Relaxed structures: InAl2As3

A uniaxial stress strained InAl2As3 along [001]. Positive strain is tensile. The atoms and the rest of the lattice relaxed, so that the only stress is the imposed one.

InAl2As3 (Imm2), -1% uniaxial strain along [001], relaxed in PBEsol (VASP):
{"group": "Imm2", "cell": {"a": 4.122, "b": 12.36, "c": 5.754}, "sites": [["Al", "4d", 0, 0.1688, 0.0002], ["As", "2a", 0, 0, 0.7765], ["As", "4d", 0, 0.3253, 0.737], ["In", "2b", 0, 0.5, 0.999]]}

InAl2As3 (Imm2), -1% uniaxial strain along [001], relaxed in r2SCAN (VASP):
{"group": "Imm2", "cell": {"a": 4.12, "b": 12.365, "c": 5.761}, "sites": [["Al", "4d", 0, 0.1688, 0.0001], ["As", "2a", 0, 0, 0.778], ["As", "4d", 0, 0.3248, 0.7365], ["In", "2b", 0, 0.5, 0.999]]}

InAl2As3 (Imm2), -1% uniaxial strain along [001], relaxed in LDA (CP2K):
{"group": "Imm2", "cell": {"a": 4.088, "b": 12.255, "c": 5.706}, "sites": [["Al", "4d", 0, 0.1688, 0.0003], ["As", "2a", 0, 0, 0.7773], ["As", "4d", 0, 0.3249, 0.7366], ["In", "2b", 0, 0.5, 0.9988]]}

InAl2As3 (Imm2), +1% uniaxial strain along [001], relaxed in PBEsol (VASP):
{"group": "Imm2", "cell": {"a": 4.094, "b": 12.276, "c": 5.87}, "sites": [["Al", "4d", 0, 0.1688, 0.0002], ["As", "2a", 0, 0, 0.7759], ["As", "4d", 0, 0.3252, 0.7373], ["In", "2b", 0, 0.5, 0.9991]]}

InAl2As3 (Imm2), +1% uniaxial strain along [001], relaxed in r2SCAN (VASP):
{"group": "Imm2", "cell": {"a": 4.093, "b": 12.284, "c": 5.877}, "sites": [["Al", "4d", 0, 0.1689, 0], ["As", "2a", 0, 0, 0.2226], ["As", "4d", 0, 0.3247, 0.2632], ["In", "2b", 0, 0.5, 0.0009]]}

InAl2As3 (Imm2), +1% uniaxial strain along [001], relaxed in LDA (CP2K):
{"group": "Imm2", "cell": {"a": 4.06, "b": 12.174, "c": 5.822}, "sites": [["Al", "4d", 0, 0.1688, 0.0003], ["As", "2a", 0, 0, 0.7766], ["As", "4d", 0, 0.3248, 0.737], ["In", "2b", 0, 0.5, 0.9989]]}

InAl2As3 (Imm2), +2% uniaxial strain along [001], relaxed in PBEsol (VASP):
{"group": "Imm2", "cell": {"a": 4.081, "b": 12.236, "c": 5.928}, "sites": [["Al", "4d", 0, 0.1689, 0.0002], ["As", "2a", 0, 0, 0.7756], ["As", "4d", 0, 0.3251, 0.7375], ["In", "2b", 0, 0.5, 0.9991]]}

InAl2As3 (Imm2), +2% uniaxial strain along [001], relaxed in r2SCAN (VASP):
{"group": "Imm2", "cell": {"a": 4.08, "b": 12.245, "c": 5.935}, "sites": [["Al", "4d", 0, 0.1689, 0], ["As", "2a", 0, 0, 0.7771], ["As", "4d", 0, 0.3247, 0.7369], ["In", "2b", 0, 0.5, 0.9991]]}

InAl2As3 (Imm2), +2% uniaxial strain along [001], relaxed in LDA (CP2K):
{"group": "Imm2", "cell": {"a": 4.047, "b": 12.134, "c": 5.879}, "sites": [["Al", "4d", 0, 0.1689, 0.0002], ["As", "2a", 0, 0, 0.7764], ["As", "4d", 0, 0.3248, 0.7371], ["In", "2b", 0, 0.5, 0.9989]]}

InAl2As3 (Imm2), +2% uniaxial strain along [001], other dimensions held, relaxed in PBEsol (VASP):
{"group": "Imm2", "cell": {"a": 4.108, "b": 12.317, "c": 5.928}, "sites": [["Al", "4d", 0, 0.1689, 0.9999], ["As", "2a", 0, 0, 0.2244], ["As", "4d", 0, 0.3252, 0.2625], ["In", "2b", 0, 0.5, 0.0007]]}

InAl2As3 (Imm2), +2% uniaxial strain along [001], other dimensions held, relaxed in r2SCAN (VASP):
{"group": "Imm2", "cell": {"a": 4.107, "b": 12.324, "c": 5.935}, "sites": [["Al", "4d", 0, 0.1689, 0.9999], ["As", "2a", 0, 0, 0.7771], ["As", "4d", 0, 0.3247, 0.7369], ["In", "2b", 0, 0.5, 0.9993]]}

InAl2As3 (Imm2), +2% uniaxial strain along [001], other dimensions held, relaxed in LDA (CP2K):
{"group": "Imm2", "cell": {"a": 4.074, "b": 12.214, "c": 5.879}, "sites": [["Al", "4d", 0, 0.1689, 0.0001], ["As", "2a", 0, 0, 0.7763], ["As", "4d", 0, 0.3249, 0.7372], ["In", "2b", 0, 0.5, 0.9991]]}
